Relaxed structures: WMo3S4Te4

In WMo3S4Te4, one Mo atom in 9 (site 1 of 3) was replaced by Fe, Sb or Re. All runs used one cell of 36 atoms, in which the atoms and the lattice relaxed.

WMo3S4Te4 (P3m1), relaxed in rVV10:
{"group": "P3m1", "cell": {"a": 3.405, "c": 26.575}, "sites": [["Mo", "1a", 0, 0, 0.6217], ["Mo", "1c", "2/3", "1/3", 0.397], ["Mo", "1c", "2/3", "1/3", 0.8724], ["S", "1a", 0, 0, 0.4525], ["S", "1a", 0, 0, 0.9281], ["S", "1c", "2/3", "1/3", 0.5647], ["S", "1c", "2/3", "1/3", 0.6787], ["Te", "1a", 0, 0, 0.3245], ["Te", "1a", 0, 0, 0.7998], ["Te", "1c", "2/3", "1/3", 0.0483], ["Te", "1c", "2/3", "1/3", 0.1921], ["W", "1a", 0, 0, 0.1203]]}

Fe substituting for Mo (site 1 of 3) in WMo3S4Te4 (P3m1), 1 in 9, spin-polarized, relaxed in rVV10:
{"group": "P31m", "cell": {"a": 5.892, "c": 26.538}, "sites": [["Fe", "1a", 0, 0, 0.3975], ["Mo", "1a", 0, 0, 0.8721], ["Mo", "2b", "1/3", "2/3", 0.3995], ["Mo", "2b", "1/3", "2/3", 0.8721], ["Mo", "3c", 0, 0.6667, 0.6208], ["S", "1a", 0, 0, 0.5637], ["S", "1a", 0, 0, 0.678], ["S", "2b", "1/3", "2/3", 0.5636], ["S", "2b", "1/3", "2/3", 0.6779], ["S", "3c", 0, 0.6667, 0.9279], ["S", "3c", 0, 0.6808, 0.4512], ["Te", "1a", 0, 0, 0.0489], ["Te", "1a", 0, 0, 0.192], ["Te", "2b", "1/3", "2/3", 0.0482], ["Te", "2b", "1/3", "2/3", 0.1929], ["Te", "3c", 0, 0.6667, 0.7994], ["Te", "3c", 0, 0.6751, 0.3266], ["W", "3c", 0, 0.6645, 0.1206]]}

Re substituting for Mo (site 1 of 3) in WMo3S4Te4 (P3m1), 1 in 9, spin-polarized, relaxed in rVV10:
{"group": "P31m", "cell": {"a": 5.896, "c": 26.572}, "sites": [["Mo", "1a", 0, 0, 0.8725], ["Mo", "2b", "1/3", "2/3", 0.3964], ["Mo", "2b", "1/3", "2/3", 0.8725], ["Mo", "3c", 0, 0.3334, 0.6218], ["Re", "1a", 0, 0, 0.3968], ["S", "1a", 0, 0, 0.5649], ["S", "1a", 0, 0, 0.6788], ["S", "2b", "1/3", "2/3", 0.5648], ["S", "2b", "1/3", "2/3", 0.6788], ["S", "3c", 0, 0.3288, 0.4514], ["S", "3c", 0, 0.3333, 0.9283], ["Te", "1a", 0, 0, 0.0485], ["Te", "1a", 0, 0, 0.1925], ["Te", "2b", "1/3", "2/3", 0.0487], ["Te", "2b", "1/3", "2/3", 0.1925], ["Te", "3c", 0, 0.3306, 0.3238], ["Te", "3c", 0, 0.3333, 0.8], ["W", "3c", 0, 0.3329, 0.1207]]}
